Relaxed structures: In2Ga2P3As

In In2Ga2P3As, one In atom in 8 (next to 4 P) was replaced by Ge, Cd or Pb. All runs used one cell of 32 atoms, in which the atoms and the lattice relaxed.

In2Ga2P3As (R3m), relaxed in PBEsol (VASP):
{"group": "R3m", "cell": {"a": 4.035, "c": 39.771}, "sites": [["As", "3a", 0, 0, 0.1906], ["Ga", "3a", 0, 0, 0.2519], ["Ga", "3a", 0, 0, 0.7493], ["In", "3a", 0, 0, 0.0003], ["In", "3a", 0, 0, 0.4976], ["P", "3a", 0, 0, 0.4338], ["P", "3a", 0, 0, 0.6902], ["P", "3a", 0, 0, 0.9363]]}

Ge substituting for In (next to 4 P) in In2Ga2P3As (R3m), 1 in 8, relaxed in PBEsol (VASP):
{"group": "R3m", "cell": {"a": 8.073, "c": 39.505}, "sites": [["As", "3a", 0, 0, 0.8095], ["As", "9b", 0.0005, 0.5002, 0.809], ["Ga", "3a", 0, 0, 0.2501], ["Ga", "3a", 0, 0, 0.748], ["Ga", "9b", 0.167, 0.3339, 0.0804], ["Ga", "9b", 0.1685, 0.337, 0.5841], ["Ge", "3a", 0, 0, 0.9992], ["In", "3a", 0, 0, 0.5028], ["In", "9b", 0.0019, 0.5009, 0], ["In", "9b", 0.1669, 0.3338, 0.8355], ["P", "3a", 0, 0, 0.0605], ["P", "3a", 0, 0, 0.3095], ["P", "3a", 0, 0, 0.5681], ["P", "9b", 0, 0.5, 0.5664], ["P", "9b", 0.1669, 0.3338, 0.3973], ["P", "9b", 0.1735, 0.3469, 0.6445]]}

Cd substituting for In (next to 4 P) in In2Ga2P3As (R3m), 1 in 8, relaxed in PBEsol (VASP):
{"group": "R3m", "cell": {"a": 8.022, "c": 40.052}, "sites": [["As", "3a", 0, 0, 0.8088], ["As", "9b", 0.1673, 0.3347, 0.1423], ["Cd", "3a", 0, 0, 0.0013], ["Ga", "3a", 0, 0, 0.2512], ["Ga", "3a", 0, 0, 0.7473], ["Ga", "9b", 0.0012, 0.5006, 0.2515], ["Ga", "9b", 0.0023, 0.5012, 0.7476], ["In", "3a", 0, 0, 0.5035], ["In", "9b", 0.1669, 0.3338, 0.8365], ["In", "9b", 0.1687, 0.3373, 0.3324], ["P", "3a", 0, 0, 0.0639], ["P", "3a", 0, 0, 0.3099], ["P", "3a", 0, 0, 0.5663], ["P", "9b", 0.0003, 0.5001, 0.5664], ["P", "9b", 0.0004, 0.5002, 0.0631], ["P", "9b", 0.1691, 0.3382, 0.6429]]}

Pb substituting for In (next to 4 P) in In2Ga2P3As (R3m), 1 in 8, relaxed in PBEsol (VASP):
{"group": "R3m", "cell": {"a": 8.118, "c": 39.92}, "sites": [["As", "3a", 0, 0, 0.8095], ["As", "9b", 0, 0.5, 0.8098], ["Ga", "3a", 0, 0, 0.2502], ["Ga", "3a", 0, 0, 0.7482], ["Ga", "9b", 0.0009, 0.5005, 0.2495], ["Ga", "9b", 0.1679, 0.3359, 0.082], ["In", "3a", 0, 0, 0.5022], ["In", "9b", 0.0003, 0.5001, 0.5023], ["In", "9b", 0.003, 0.5015, 0.0003], ["P", "3a", 0, 0, 0.0666], ["P", "3a", 0, 0, 0.3095], ["P", "3a", 0, 0, 0.5657], ["P", "9b", 0.0123, 0.5062, 0.3087], ["P", "9b", 0.1667, 0.3334, 0.8995], ["P", "9b", 0.1667, 0.3334, 0.3974], ["Pb", "3a", 0, 0, 0.9997]]}
